Crystal record: Hf2Ti3CN4 (I4mm)

The starting structure is that of TiN (Fm-3m), with 1/5 of the N replaced by C and 2/5 of the Ti replaced by Hf in one ordered arrangement.

VASP relaxed the cell in r2SCAN, with PBE PAW potentials (C, N, Ti_sv, Hf_pv), a 520 eV cutoff, Gaussian smearing of 0.1 eV. A copy was also relaxed with the machine-learned potential PET-MAD-S 1.6.

Computing times, on virtual CPUs of a shared Intel Xeon server
Method | k-points | One run
r2SCAN (VASP) | 9×9×9 | 84 s on 8 CPUs
rSCAN (VASP) | 9×9×9 | 4.4 min on 2 CPUs
PET-MAD-S 1.6 | n/a | under 1 s on 1 CPU
One run is the wall time to compute the 10-atom cell from scratch, at fixed geometry with those k-points, plus any analysis of its bands, orbitals and charges, which differs between methods.

The formation energy's elemental references include diamond-cubic C. The density of states is a broadened average over interpolated bands, and can be 20% or more from the value at the Fermi level itself. The k-mesh alone can make changes of about 3% in the density of states, so its trend here is hardly resolved.

The crystal is tetragonal (I4mm). Its primitive cell in extended XYZ format, in Å:
10
Lattice="0 -3.1008 0 -3.1008 0 0 1.5504 -1.5504 -11.0025" pbc="T T T"
C -1.55 -1.55 -8.899
N 0 -3.101 -2.128
N -1.55 -1.55 -4.344
N 0 -3.101 -6.606
N -1.55 -1.55 -0.015
Ti 0 -3.101 -0.008
Ti -1.55 -1.55 -2.066
Ti 0 -3.101 -8.955
Hf 0 -3.101 -4.276
Hf -1.55 -1.55 -6.713

At 0 K, PBEsol in the program VASP finds no imaginary vibration at the zone centre.

Property | Method and value
Formation energy (eV/atom) | r2SCAN gives −1.807, PET-MAD-S 1.6 gives −1.793
Bulk modulus (GPa) | PET-MAD-S 1.6 gives 235
Density of states within 0.4 eV of E_F (states/eV per atom) | r2SCAN gives 0.36